Crystal record: CaCdAgIn (F-43m)

This crystal was built from CaAuAgIn (F-43m) by replacing Au by Cd.

Method
r2SCAN: meta-GGA DFT (our DFT code), gave the structure
HSE06: hybrid DFT (our DFT code), relaxed for itself
PBEsol: plane-wave DFT (our DFT code), relaxed for itself
PET-OMAD-S: machine-learned potential, relaxed for itself

Computing times, on virtual CPUs of a shared Intel Xeon server
Method | k-points | One run
r2SCAN (our DFT code) | 9×9×9 | 52 s on 1 CPU
r2SCAN (GPAW) | 9×9×9 | not given
PBEsol (our DFT code) | 9×9×9 | 33 s on 1 CPU
MS1 (VASP) | 9×9×9 | not given
r2SCAN+SOC (our DFT code) | 9×9×9 | 78 s on 1 CPU
HSE06 (our DFT code) | 7×7×7 | 51 s on 4 CPUs
PET-OMAD-S | n/a | under 1 s on 1 CPU
One run is the wall time to compute the 4-atom cell from scratch, at fixed geometry with those k-points, plus any analysis of its bands, orbitals and charges, which differs between methods.

A machine-learned potential finds that this structure, once disturbed, distorts and gains at least 15 meV per atom. The Fermi velocity is from interpolated bands, which at times puts it 10 to 20% too low. HSE06 tends to make a metal's bands too wide and its moments too large, so a GGA is often nearer to measurement. The density of states is a broadened average over interpolated bands, and can be 20% or more from the value at the Fermi level itself.

Structure
The crystal is cubic, F-43m (No. 216), with a = 7.117 Å. Its sites are Ca 4a (0, 0, 0); Ag 4c (1/4, 1/4, 1/4); In 4b (0, 0, 1/2); Cd 4d (1/4, 1/4, 3/4).

Stability
At 0 K, PBEsol finds no imaginary vibration at the zone centre, though PET-OMAD-S finds a vibration that is very soft or unstable.

Properties
Property | r2SCAN | HSE06 | PBEsol | PET-OMAD-S
Formation energy (eV/atom) | −0.317 | −0.301 | −0.307 | −0.314
Volume per atom (Å³) | 22.53 | 22.98 | 21.80 | 21.73
Bulk modulus (GPa) | n/a | 49 | 56 | 53
Density of states at E_F (states/eV per atom) | 0.30 | 0.25 | 0.33 | n/a
Shear modulus (GPa) | n/a | 18 | 19 | 18
Highest phonon at Γ (cm⁻¹) | n/a | 190 | 195 | 197
Mean Fermi velocity (10⁵ m/s) | 9.5 | 10.8 | 9.0 | n/a

It has no band gap in r2SCAN. It has none in HSE06 either.